Crystal record: Ru2FePb (Fm-3m)

Ru2FePb was modelled from Ru2FeSi (Fm-3m) by replacing Si by Pb.

How was it computed?
The geometry is from PBEsol (our DFT code, 420 eV cutoff) under symmetry constraints. Single-point runs followed with r2SCAN (VASP). Values from the machine-learned potential SevenNet-l3i5 and PBE (VASP) follow a separate relaxation.

Computing times, on virtual CPUs of a shared Intel Xeon (Granite Rapids) server
Method | k-points | One run
PBEsol (our DFT code) | 11×11×11 | 49 s on 1 CPU
PBE (VASP) | 11×11×11 | not given
r2SCAN (VASP) | 11×11×11 | not given
SevenNet-l3i5 | n/a | under 1 s on 1 CPU
One run is the wall time to compute the 4-atom cell from scratch, at fixed geometry with those k-points, plus any analysis of its bands, orbitals and charges, which differs between methods.

The density of states is a broadened average over interpolated bands, and can be 20% or more from the value at the Fermi level itself. The orbitals' densities at the program's own Fermi level add up to more than the PBEsol density of states. Two such values in three are over 10% too low, and some by half. Bulk Ru2FePb was computed with parallel spins. At its relaxed geometry under PBEsol, one antiparallel start ends about 30 meV per magnetic atom higher, and no other order was tried.

Where are the atoms?
The crystal is cubic (Fm-3m). Its primitive cell in fractional coordinates:
a, b, c = 4.414, 4.414, 4.414 Å; α, β, γ = 60°, 60°, 60°
Pb 0.5 0.5 0.5
Fe 0 0 0
Ru 0.25 0.25 0.25
Ru 0.75 0.75 0.75

What is known of its stability?
At 0 K, PBEsol finds no imaginary vibration at the zone centre. In PBEsol it is unstable against its elements.

What does the calculation predict?
Formation energy (eV/atom): PBEsol gives 0.409, SevenNet-l3i5 gives 0.371, PBE gives 0.375
Spin moment per atom (μB): PBEsol gives 1.05, r2SCAN gives 1.10, PBE gives 1.06
Volume per atom (Å³): PBEsol gives 15.20, SevenNet-l3i5 gives 15.51, PBE gives 15.72
Bulk modulus (GPa): PBEsol gives 208, SevenNet-l3i5 gives 151, PBE gives 184
Density of states at E_F (states/eV per atom): PBEsol gives 0.57, r2SCAN gives 0.47, PBE gives 0.55
Shear modulus (GPa): PBEsol gives 75, SevenNet-l3i5 gives 37, PBE gives 69

It has no band gap in PBEsol, and the states at the Fermi level are mainly Ru d.